Relaxed structures: Ta2MoFe

Superlattices of Ta2MoFe and Ta2WFe were built with (001) interfaces. Each has n planes of Mo and then n of W, and n was varied. Each stands free: its atoms and lattice relaxed, so the two kinds of layer share one in-plane lattice. The two pure crystals are given unstrained, in the same structure.

Ta2MoFe (P4/mmm), spin-polarized, relaxed in LDA (our DFT code):
{"group": "P4/mmm", "cell": {"a": 3.106, "c": 6.119}, "sites": [["Fe", "1d", 0.5, 0.5, 0.5], ["Mo", "1c", 0.5, 0.5, 0], ["Ta", "2g", 0, 0, 0.2575]]}

Ta2MoFe (P4/mmm), spin-polarized, relaxed in r2SCAN (our DFT code):
{"group": "P4/mmm", "cell": {"a": 3.175, "c": 6.2}, "sites": [["Fe", "1d", 0.5, 0.5, 0.5], ["Mo", "1c", 0.5, 0.5, 0], ["Ta", "2g", 0, 0, 0.2563]]}

Ta4MoWFe2 (P4/mmm), 1 + 1 superlattice, spin-polarized, relaxed in LDA (our DFT code) (doubtful):
{"group": "P4/mmm", "cell": {"a": 3.11, "c": 12.262}, "sites": [["Fe", "2h", 0.5, 0.5, 0.2507], ["Mo", "1d", 0.5, 0.5, 0.5], ["Ta", "2g", 0, 0, 0.1301], ["Ta", "2g", 0, 0, 0.3717], ["W", "1c", 0.5, 0.5, 0]]}

Ta4MoWFe2 (P4/mmm), 1 + 1 superlattice, spin-polarized, relaxed in r2SCAN (our DFT code) (doubtful):
{"group": "P4/mmm", "cell": {"a": 3.177, "c": 12.425}, "sites": [["Fe", "2h", 0.5, 0.5, 0.2505], ["Mo", "1d", 0.5, 0.5, 0.5], ["Ta", "2g", 0, 0, 0.1294], ["Ta", "2g", 0, 0, 0.3723], ["W", "1c", 0.5, 0.5, 0]]}

Ta4MoWFe2 (P4/mmm), 2 + 2 superlattice, spin-polarized, relaxed in PBEsol (VASP) (doubtful):
{"group": "P4/mmm", "cell": {"a": 3.138, "c": 24.75}, "sites": [["Fe", "1c", 0.5, 0.5, 0], ["Fe", "1d", 0.5, 0.5, 0.5], ["Fe", "2h", 0.5, 0.5, 0.2506], ["Mo", "2h", 0.5, 0.5, 0.3753], ["Ta", "2g", 0, 0, 0.0604], ["Ta", "2g", 0, 0, 0.1905], ["Ta", "2g", 0, 0, 0.3115], ["Ta", "2g", 0, 0, 0.4395], ["W", "2h", 0.5, 0.5, 0.1254]]}

Ta4MoWFe2 (P4/mmm), 2 + 2 superlattice, spin-polarized, relaxed in LDA (our DFT code) (doubtful):
{"group": "P4/mmm", "cell": {"a": 3.112, "c": 24.537}, "sites": [["Fe", "1c", 0.5, 0.5, 0], ["Fe", "1d", 0.5, 0.5, 0.5], ["Fe", "2h", 0.5, 0.5, 0.2506], ["Mo", "2h", 0.5, 0.5, 0.3753], ["Ta", "2g", 0, 0, 0.0604], ["Ta", "2g", 0, 0, 0.1905], ["Ta", "2g", 0, 0, 0.3113], ["Ta", "2g", 0, 0, 0.4396], ["W", "2h", 0.5, 0.5, 0.1253]]}

Ta4MoWFe2 (P4/mmm), 2 + 2 superlattice, spin-polarized, relaxed in r2SCAN (our DFT code) (doubtful):
{"group": "P4/mmm", "cell": {"a": 3.172, "c": 24.922}, "sites": [["Fe", "1c", 0.5, 0.5, 0], ["Fe", "1d", 0.5, 0.5, 0.5], ["Fe", "2h", 0.5, 0.5, 0.2507], ["Mo", "2h", 0.5, 0.5, 0.3754], ["Ta", "2g", 0, 0, 0.0607], ["Ta", "2g", 0, 0, 0.1901], ["Ta", "2g", 0, 0, 0.3116], ["Ta", "2g", 0, 0, 0.4393], ["W", "2h", 0.5, 0.5, 0.1254]]}

Ta2WFe (P4/mmm), spin-polarized, relaxed in LDA (our DFT code):
{"group": "P4/mmm", "cell": {"a": 3.115, "c": 6.142}, "sites": [["Fe", "1d", 0.5, 0.5, 0.5], ["Ta", "2g", 0, 0, 0.2592], ["W", "1c", 0.5, 0.5, 0]]}

Ta2WFe (P4/mmm), spin-polarized, relaxed in r2SCAN (our DFT code):
{"group": "P4/mmm", "cell": {"a": 3.179, "c": 6.228}, "sites": [["Fe", "1d", 0.5, 0.5, 0.5], ["Ta", "2g", 0, 0, 0.2578], ["W", "1c", 0.5, 0.5, 0]]}
